IrRhNi2Al4 (R-3m)

The starting structure is a calculated one from the Alexandria database (agm004800626).

Method
We optimised the atoms and lattice with plane-wave r2SCAN in our DFT code, keeping the symmetry. We then ran the hybrid HSE06 (our DFT code) on the result. For comparison we relaxed it with PBEsol (our DFT code) and the machine-learned potential MACE-MPA-0.

Computing times, on virtual CPUs of a shared AMD EPYC server
Method | k-points | One run
r2SCAN (our DFT code) | 11×11×11 | 97 s on 1 CPU
r2SCAN (VASP) | 11×11×11 | not given
PBEsol (our DFT code) | 11×11×11 | 66 s on 1 CPU
r2SCAN+rVV10 (our DFT code) | 11×11×11 | 56 s on 1 CPU
HSE06 (our DFT code) | 10×10×10 | 54 s on 12 CPUs
MACE-MPA-0 | n/a | under 1 s on 1 CPU
One run is the wall time to compute the 8-atom cell from scratch, at fixed geometry with those k-points, plus any analysis of its bands, orbitals and charges, which differs between methods.

The properties listed below are for a state with no moment on Ni. HSE06 tends to make a metal's bands too wide and its moments too large, so a GGA is often nearer to measurement. The density of states is a broadened average over interpolated bands, and can be 20% or more from the value at the Fermi level itself.

Structure
The crystal is trigonal (R-3m). Its primitive cell in extended XYZ format, in Å:
8
Lattice="4.1562 0 0 -2.0781 -3.5994 0 0 2.3996 -6.786" pbc="T T T"
Al 2.078 -1.2 -4.249
Al 0 0 -2.537
Al 2.078 1.2 -5.945
Al 0 -2.4 -0.841
Ni 2.078 -1.2 -1.705
Ni 0 0 -5.081
Rh 0 0 0
Ir 2.078 1.2 -3.393

Stability
At 0 K, PBEsol finds no imaginary vibration at the zone centre.

Properties
Property | Method and value
Formation energy (eV/atom) | r2SCAN gives −0.847, PBEsol gives −0.799, MACE-MPA-0 gives −0.811
Volume per atom (Å³) | r2SCAN gives 12.69, PBEsol gives 12.65, MACE-MPA-0 gives 13.03
Bulk modulus (GPa) | PBEsol gives 197, MACE-MPA-0 gives 190
Density of states at E_F (states/eV per atom) | r2SCAN gives 0.55, HSE06 gives 0.44, PBEsol gives 0.56
Shear modulus (GPa) | PBEsol gives 38, MACE-MPA-0 gives 59
Debye temperature from elasticity (K) | PBEsol gives 305, MACE-MPA-0 gives 381
Highest phonon at Γ (cm⁻¹) | PBEsol gives 342, MACE-MPA-0 gives 316

It has no band gap in r2SCAN. It has none in HSE06 either.